Relaxed structures: Ni4GeSi

In Ni4GeSi at 2.5 GPa, every Ni atom was replaced by Co, Pd or Pt. Each began in the structure of Ni4GeSi, and the atoms and the lattice relaxed at 2.5 GPa within its symmetry.

Co4GeSi (P-6m2), at 2.5 GPa, relaxed in PBEsol (GPAW):
{"group": "P-6m2", "cell": {"a": 3.897, "c": 4.876}, "sites": [["Co", "1c", "1/3", "2/3", 0], ["Co", "1f", "2/3", "1/3", 0.5], ["Co", "2g", 0, 0, 0.2458], ["Ge", "1d", "1/3", "2/3", 0.5], ["Si", "1e", "2/3", "1/3", 0]]}

Pd4GeSi (P-6m2), at 2.5 GPa, relaxed in PBEsol (GPAW):
{"group": "P-6m2", "cell": {"a": 4.2, "c": 5.535}, "sites": [["Ge", "1d", "1/3", "2/3", 0.5], ["Pd", "1c", "1/3", "2/3", 0], ["Pd", "1f", "2/3", "1/3", 0.5], ["Pd", "2g", 0, 0, 0.2469], ["Si", "1e", "2/3", "1/3", 0]]}

Pt4GeSi (P-6m2), at 2.5 GPa, relaxed in PBEsol (GPAW):
{"group": "P-6m2", "cell": {"a": 4.141, "c": 5.97}, "sites": [["Ge", "1d", "1/3", "2/3", 0.5], ["Pt", "1c", "1/3", "2/3", 0], ["Pt", "1f", "2/3", "1/3", 0.5], ["Pt", "2g", 0, 0, 0.2452], ["Si", "1e", "2/3", "1/3", 0]]}
